Mg2Zn2SSe2Te (Fmm2)

Mg2Zn2SSe2Te was derived from Zn4SSe2Te (I-4; itself made from ZnSe by substitution) by rearranging the S and Se atoms into a pattern of space group I-42m, then making a 1 + 1 superlattice of Zn and Mg (001) planes.

The geometry is from PBE (VASP, 450 eV cutoff) under symmetry constraints. Single-point runs followed with the hybrid HSE06@PBE (GPAW) and TASK (GPAW). Values from the machine-learned potential MACE-MPA-0 follow a separate relaxation.

Computing times, on virtual CPUs of a shared server
Method | k-points | One run
PBE (VASP) | 5×5×5 | not given
TASK (GPAW) | 5×5×5 | 19 min on 2 CPUs
HSE06@PBE (GPAW) | 3×3×3 | 5.8 min on 2 CPUs
MACE-MPA-0 | n/a | under 1 s on 1 CPU
One run is the wall time to compute the 8-atom cell from scratch, at fixed geometry with those k-points, plus any analysis of its bands, orbitals and charges, which differs between methods.

Spin-orbit coupling is left out of the properties listed below, though the crystal holds Te. The formation energy's elemental references include the S8 molecule.

The crystal is orthorhombic (Fmm2). Its primitive cell in extended XYZ format, in Å:
8
Lattice="5.9073 -0.0021 0 -0.0044 5.9073 0 2.9515 2.9526 5.9071" pbc="T T T"
Se 5.903 5.905 0.064
Se 2.951 2.953 0.064
Mg 4.562 4.294 4.452
Mg 7.244 7.516 4.452
Zn 1.365 4.322 1.463
Zn 4.538 1.583 1.463
S 5.905 2.952 2.864
Te 2.949 5.906 2.898

Mg has 1 S at 2.48, 2 Se at 2.59 and 1 Te at 2.76 Å; Zn has 1 S at 2.39, 2 Se at 2.52 and 1 Te at 2.66 Å.

At 0 K, MACE-MPA-0 finds no imaginary vibration in a supercell of 64 atoms.

Property | Method and value
Band gap (eV) | PBE gives 1.68, HSE06@PBE gives 2.54, TASK gives 3.30
Formation energy (eV/atom) | PBE gives −0.905, MACE-MPA-0 gives −0.918
Volume per atom (Å³) | PBE gives 25.77, MACE-MPA-0 gives 25.95
Bulk modulus (GPa) | MACE-MPA-0 gives 48
Harmonic-mean electron mass (m_e) | PBE gives 0.150
Harmonic-mean hole mass (m_e) | PBE gives 0.39

In PBE the gap is direct; the valence edge is mainly Se p and Te p.